Relaxed structures: InGaAs2

In InGaAs2, every As atom was replaced by P or Sb. Each began in the structure of InGaAs2, and the atoms and the lattice relaxed within its symmetry.

InGaAs2 (R3m), relaxed in TPSS (VASP):
{"group": "R3m", "cell": {"a": 4.199, "c": 20.65}, "sites": [["As", "3a", 0, 0, 0.5054], ["As", "3a", 0, 0, 0.9953], ["Ga", "3a", 0, 0, 0.6249], ["In", "3a", 0, 0, 0.1244]]}

InGaP2 (R3m), relaxed in TPSS (VASP):
{"group": "R3m", "cell": {"a": 4.04, "c": 19.887}, "sites": [["Ga", "3a", 0, 0, 0.3753], ["In", "3a", 0, 0, 0.8756], ["P", "3a", 0, 0, 0.0049], ["P", "3a", 0, 0, 0.4942]]}

InGaSb2 (R3m), relaxed in TPSS (VASP):
{"group": "R3m", "cell": {"a": 4.516, "c": 22.189}, "sites": [["Ga", "3a", 0, 0, 0.3749], ["In", "3a", 0, 0, 0.8756], ["Sb", "3a", 0, 0, 0.0041], ["Sb", "3a", 0, 0, 0.4953]]}

InGaP2 (R3m), held on the lattice of InGaAs2, relaxed in TPSS (VASP):
{"group": "R3m", "cell": {"a": 4.199, "c": 20.648}, "sites": [["Ga", "3a", 0, 0, 0.624], ["In", "3a", 0, 0, 0.1252], ["P", "3a", 0, 0, 0.5053], ["P", "3a", 0, 0, 0.9955]]}
